Relaxed structures: Mg3Zn5O8

A uniaxial stress strained Mg3Zn5O8 along [001]. Positive strain is tensile. Indices refer to the conventional cell of the ordered crystal (Pm). On the hexagonal axes of the simpler crystal in which Mg and Zn aren't told apart, [001] is of the type <10-11>. The atoms and the rest of the lattice relaxed, so that the only stress is the imposed one.

Mg3Zn5O8 (Pm), relaxed in LDA (VASP):
{"group": "Pm", "cell": {"a": 7.555, "b": 3.224, "c": 7.555, "beta": 94.97}, "sites": [["Mg", "1a", 0.3345, 0, 0.6696], ["Mg", "1a", 0.8369, 0, 0.1666], ["Mg", "1b", 0.5878, 0.5, 0.4204], ["O", "1a", 0.1437, 0, 0.476], ["O", "1a", 0.2245, 0, 0.8932], ["O", "1a", 0.6424, 0, 0.9762], ["O", "1a", 0.7255, 0, 0.3897], ["O", "1b", 0.3954, 0.5, 0.2282], ["O", "1b", 0.4733, 0.5, 0.6413], ["O", "1b", 0.8908, 0.5, 0.7242], ["O", "1b", 0.9754, 0.5, 0.1422], ["Zn", "1a", 0.4161, 0, 0.0856], ["Zn", "1a", 0.9168, 0, 0.5815], ["Zn", "1b", 0.0831, 0.5, 0.9181], ["Zn", "1b", 0.1681, 0.5, 0.3327], ["Zn", "1b", 0.6643, 0.5, 0.8331]]}

Mg3Zn5O8 (Pm), -2% uniaxial strain along [001], relaxed in LDA (VASP):
{"group": "Pm", "cell": {"a": 7.404, "b": 3.247, "c": 7.609, "beta": 94.8}, "sites": [["Mg", "1a", 0.1657, 0, 0.8382], ["Mg", "1a", 0.6688, 0, 0.3357], ["Mg", "1b", 0.4197, 0.5, 0.5892], ["O", "1a", 0.3906, 0, 0.724], ["O", "1a", 0.4756, 0, 0.1434], ["O", "1a", 0.8944, 0, 0.2231], ["O", "1a", 0.976, 0, 0.6422], ["O", "1b", 0.1431, 0.5, 0.9736], ["O", "1b", 0.2281, 0.5, 0.3952], ["O", "1b", 0.6423, 0.5, 0.4717], ["O", "1b", 0.7239, 0.5, 0.8904], ["Zn", "1a", 0.0861, 0, 0.4169], ["Zn", "1a", 0.5816, 0, 0.9173], ["Zn", "1b", 0.3326, 0.5, 0.1684], ["Zn", "1b", 0.8334, 0.5, 0.6647], ["Zn", "1b", 0.9169, 0.5, 0.0848]]}

Mg3Zn5O8 (Pm), -1% uniaxial strain along [001], relaxed in LDA (VASP):
{"group": "Pm", "cell": {"a": 7.479, "b": 3.235, "c": 7.582, "beta": 94.9}, "sites": [["Mg", "1a", 0.1661, 0, 0.8376], ["Mg", "1a", 0.6692, 0, 0.3351], ["Mg", "1b", 0.4201, 0.5, 0.5885], ["O", "1a", 0.3901, 0, 0.7248], ["O", "1a", 0.4758, 0, 0.1435], ["O", "1a", 0.8938, 0, 0.2238], ["O", "1a", 0.9761, 0, 0.6423], ["O", "1b", 0.1427, 0.5, 0.9745], ["O", "1b", 0.2282, 0.5, 0.3953], ["O", "1b", 0.6418, 0.5, 0.4725], ["O", "1b", 0.7241, 0.5, 0.8906], ["Zn", "1a", 0.0858, 0, 0.4165], ["Zn", "1a", 0.5815, 0, 0.9171], ["Zn", "1b", 0.3327, 0.5, 0.1683], ["Zn", "1b", 0.8332, 0.5, 0.6645], ["Zn", "1b", 0.9176, 0.5, 0.084]]}

Mg3Zn5O8 (Pm), +1% uniaxial strain along [001], relaxed in LDA (VASP):
{"group": "Pm", "cell": {"a": 7.526, "b": 3.213, "c": 7.63, "beta": 95.02}, "sites": [["Mg", "1a", 0.3339, 0, 0.67], ["Mg", "1a", 0.8362, 0, 0.167], ["Mg", "1b", 0.5871, 0.5, 0.4207], ["O", "1a", 0.144, 0, 0.4761], ["O", "1a", 0.2252, 0, 0.8927], ["O", "1a", 0.6426, 0, 0.9763], ["O", "1a", 0.7263, 0, 0.3894], ["O", "1b", 0.3957, 0.5, 0.2283], ["O", "1b", 0.4741, 0.5, 0.641], ["O", "1b", 0.8911, 0.5, 0.7243], ["O", "1b", 0.9762, 0.5, 0.1419], ["Zn", "1a", 0.4157, 0, 0.0853], ["Zn", "1a", 0.9166, 0, 0.5814], ["Zn", "1b", 0.0822, 0.5, 0.9186], ["Zn", "1b", 0.1679, 0.5, 0.3327], ["Zn", "1b", 0.6642, 0.5, 0.8331]]}

Mg3Zn5O8 (Pm), +2% uniaxial strain along [001], relaxed in LDA (VASP):
{"group": "Pm", "cell": {"a": 7.496, "b": 3.203, "c": 7.706, "beta": 95.04}, "sites": [["Mg", "1a", 0.3332, 0, 0.6704], ["Mg", "1a", 0.8354, 0, 0.1674], ["Mg", "1b", 0.5863, 0.5, 0.421], ["O", "1a", 0.1444, 0, 0.4762], ["O", "1a", 0.2259, 0, 0.8923], ["O", "1a", 0.6429, 0, 0.9763], ["O", "1a", 0.7271, 0, 0.3892], ["O", "1b", 0.3959, 0.5, 0.2282], ["O", "1b", 0.4749, 0.5, 0.6407], ["O", "1b", 0.8916, 0.5, 0.7244], ["O", "1b", 0.9769, 0.5, 0.1416], ["Zn", "1a", 0.4152, 0, 0.0851], ["Zn", "1a", 0.9163, 0, 0.5813], ["Zn", "1b", 0.0813, 0.5, 0.9192], ["Zn", "1b", 0.1676, 0.5, 0.3326], ["Zn", "1b", 0.664, 0.5, 0.8329]]}

Mg3Zn5O8 (Pm), +2% uniaxial strain along [001], other dimensions held, relaxed in LDA (VASP):
{"group": "Pm", "cell": {"a": 7.556, "b": 3.224, "c": 7.706, "beta": 95.07}, "sites": [["Mg", "1a", 0.3336, 0, 0.6701], ["Mg", "1a", 0.8358, 0, 0.1672], ["Mg", "1b", 0.5867, 0.5, 0.4208], ["O", "1a", 0.144, 0, 0.476], ["O", "1a", 0.2255, 0, 0.8926], ["O", "1a", 0.6425, 0, 0.9763], ["O", "1a", 0.7269, 0, 0.3895], ["O", "1b", 0.3955, 0.5, 0.2282], ["O", "1b", 0.4746, 0.5, 0.641], ["O", "1b", 0.8914, 0.5, 0.7245], ["O", "1b", 0.9766, 0.5, 0.1417], ["Zn", "1a", 0.4154, 0, 0.0851], ["Zn", "1a", 0.9165, 0, 0.5814], ["Zn", "1b", 0.0818, 0.5, 0.919], ["Zn", "1b", 0.1677, 0.5, 0.3325], ["Zn", "1b", 0.6642, 0.5, 0.8329]]}
